Cubic CsKAgInBr6 from first principles

This crystal was derived from Cs2AgInCl6 (Fm-3m) by replacing Cl by Br, then replacing 50% of the Cs by K in an ordered pattern.

VASP relaxed the cell in PBEsol, with PBE PAW potentials (K_sv, Br, Ag, In_d, Cs_sv), a 450 eV cutoff, Gaussian smearing of 0.02 eV. That geometry also served for the hybrid HSE06 (VASP). A copy was also relaxed with the machine-learned potential SevenNet-l3i5.

Computing times, on virtual CPUs of a shared server
Method | k-points | One run
PBEsol (VASP) | 4×4×4 | 2.4 min on 1 CPU
r2SCAN (VASP) | 4×4×4 | 3.4 min on 1 CPU
HSE06 (VASP) | 2×2×2 | 6 min on 1 CPU
SevenNet-l3i5 | n/a | under 1 s on 1 CPU
One run is the wall time to compute the 10-atom cell from scratch, at fixed geometry with those k-points, plus any analysis of its bands, orbitals and charges, which differs between methods.

A machine-learned potential finds that this structure, once disturbed, distorts and gains at least 11 meV per atom. The formation energy's elemental references include the Br2 molecule.

The crystal is cubic (F-43m). Its primitive cell in JSON:
{"lattice_angstrom": [[0.0, 5.4354, 5.4354], [5.4354, 0.0, 5.4354], [5.4354, 5.4354, 0.0]], "species": ["Br", "Br", "Br", "Br", "Br", "Br", "Ag", "In", "K", "Cs"], "fractional": [[0.7528, 0.2472, 0.2472], [0.2472, 0.2472, 0.7528], [0.2472, 0.7528, 0.7528], [0.2472, 0.7528, 0.2472], [0.7528, 0.2472, 0.7528], [0.7528, 0.7528, 0.2472], [0.5, 0.5, 0.5], [0.0, 0.0, 0.0], [0.75, 0.75, 0.75], [0.25, 0.25, 0.25]]}

In has 6 Br at 2.69 Å; Ag has 6 Br at 2.75 Å.

Property | PBEsol | HSE06 | SevenNet-l3i5
Band gap (eV) | 0.00 | 1.16 | n/a
Formation energy (eV/atom) | −1.245 | n/a | −1.214
Volume per atom (Å³) | 32.12 | n/a | 34.73

It has no band gap in PBEsol.

At 0 K, PBEsol finds it unstable, with imaginary vibration at the zone centre (down to 33i cm⁻¹).